Tetragonal RhNiSi2 from first principles

RhNiSi2 was derived from PtNiSi2 (P4mm) by replacing Pt by Rh.

Method
r2SCAN: meta-GGA DFT (our DFT code), gave the structure
PBEsol: plane-wave DFT (our DFT code), relaxed for itself

Computing times, on virtual CPUs of a shared AMD EPYC server
Method | k-points | One run
r2SCAN (our DFT code) | 12×12×8 | 38 s on 1 CPU
r2SCAN (VASP) | 12×12×8 | not given
PBEsol (our DFT code) | 12×12×8 | 29 s on 1 CPU
rMS-RPBEl (VASP) | 12×12×8 | not given
r2SCAN (our DFT code, second run) | 12×12×8 | 27 s on 1 CPU
HSE06 (our DFT code) | 10×10×7 | 59 s on 2 CPUs
RPA@r2SCAN (VASP) | n/a | not given
PBEsol+DMFT (w2dynamics) | 20×20×14 | not given
One run is the wall time to compute the 4-atom cell from scratch, at fixed geometry with those k-points, plus any analysis of its bands, orbitals and charges, which differs between methods. The RPA's time for a cell covers about twenty starts of its program, on the primitive cell and several k-meshes, which count as one run. DMFT's k-points and times are for primitive cells, which can have fewer atoms, and one run covers its bands and all the iterations of its loop.

The properties listed below are for a state with no moment on Ni. The plasma energy is the unscreened one, from the bands' slopes on the Fermi surface, which was sampled on a fine grid of its own, and not on the k-mesh. It is not the plasmon's energy, which is shifted by transitions between bands. Among metals that have been measured, Drude fits to optical data mostly come within 10% of such values for simple and noble metals. They are up to about 40% lower for transition metals and their compounds, and lower still for strongly correlated ones. The mean over directions is a root mean square. The product ρλ of resistivity and mean free path follows from the Fermi surface alone, which was sampled on a fine grid of its own, and not on the k-mesh. It assumes one mean free path λ for all electrons, and gives neither ρ nor λ by itself. The smaller it is, the less resistivity a thin film's or wire's surfaces add. As a guide to real films it is rough: among metals that have been measured, fits to resistivity against thickness match it for some, and are larger for most, at times tenfold. The mean over directions is a harmonic one.

Structure
The crystal is tetragonal (P4mm). Its primitive cell in fractional coordinates:
a, b, c = 3.18, 3.18, 4.905 Å; α, β, γ = 90°, 90°, 90°
Si 0 0 0.5287
Si 0.5 0.5 0.8387
Ni 0 0 0.9972
Rh 0.5 0.5 0.339

Properties
Property | Method and value
Formation energy (eV/atom) | r2SCAN gives −0.566, PBEsol gives −0.669
Volume per atom (Å³) | r2SCAN gives 12.40, PBEsol gives 12.31
Drude plasma energy (mean over directions), in eV | r2SCAN gives 4.74, PBEsol gives 4.65
Resistivity times mean free path, ρλ (mean over directions), in 10⁻¹⁶ Ω m² | r2SCAN gives 13.5, PBEsol gives 13.3

It has no band gap in r2SCAN. It has none in HSE06 either. Dynamical mean-field theory (PBEsol+DMFT in w2dynamics; U = 4.5 eV and J = 0.67 eV on Rh d) describes the paramagnet at 600 K. Such results depend on U and J. The paramagnet is a Fermi liquid. It has a mass enhancement of 1.0 and no large unscreened d moment.

Stability
At 0 K, PBEsol finds it unstable against strain. The RPA's numerical error is about 5 meV per atom in a crystal with a clear gap and 15 in one without, or at times three times that, so it doesn't resolve smaller differences. Its formation energies count from magnetic elements whose own energies can be 0.1 to 0.2 eV per atom off. In RPA@r2SCAN (VASP), at the r2SCAN geometry, this crystal's formation energy from the elements is −0.497 eV/atom.